Relaxed structures: Pt2GeSi

Films of Pt2GeSi with (010) faces were cut to different thicknesses. Each has the bulk's composition, and bare surfaces. Indices refer to the conventional cell of the ordered crystal (P21/m). The in-plane lattice was held at the bulk's, and all atoms relaxed.

The (010) surface of Pt2GeSi (P21/m), 3.7 Å film, relaxed in PBE (Quantum ESPRESSO):
8
Lattice="6.1267 -0.0004 0 -0.034 5.7336 0 0 0 14.8364" pbc="T T F"
Ge -0.026 4.3 5.9
Si 3.055 1.433 6.28
Pt 4.63 0.002 7.413
Pt 1.479 2.865 7.413
Pt 4.613 2.869 7.423
Pt 1.462 5.731 7.423
Si 3.038 4.3 8.556
Ge -0.009 1.433 8.936

The (010) surface of Pt2GeSi (P21/m), 5.5 Å film, relaxed in PBE (Quantum ESPRESSO):
12
Lattice="6.1267 -0.0004 0 -0.034 5.7336 0 0 0 16.6728" pbc="T T F"
Ge 0.392 3.92 6.402
Pt 4.819 0.019 6.717
Si 2.687 1.067 6.663
Pt 4.21 2.922 6.685
Ge 5.647 1.77 8.336
Pt 1.817 2.847 8.336
Si 3.501 4.581 8.336
Pt 1.254 5.692 8.336
Pt 4.819 0.019 9.956
Si 2.687 1.067 10.01
Pt 4.21 2.922 9.987
Ge 0.392 3.92 10.271

The (010) surface of Pt2GeSi (P21/m), 7.3 Å film, relaxed in PBE (Quantum ESPRESSO):
16
Lattice="6.1267 -0.0004 0 -0.034 5.7336 0 0 0 18.5092" pbc="T T F"
Ge 0.481 3.899 6.277
Si 2.803 1.104 6.666
Pt 4.304 2.975 6.729
Pt 4.909 0.029 6.777
Pt 1.318 5.719 8.209
Pt 1.898 2.854 8.286
Ge 5.666 1.783 8.393
Si 3.566 4.627 8.39
Si 2.527 1.106 10.119
Ge 0.427 3.95 10.116
Pt 4.195 2.88 10.223
Pt 4.775 0.014 10.3
Pt 1.183 5.704 11.732
Pt 1.789 2.758 11.78
Si 3.289 4.629 11.843
Ge 5.612 1.834 12.232
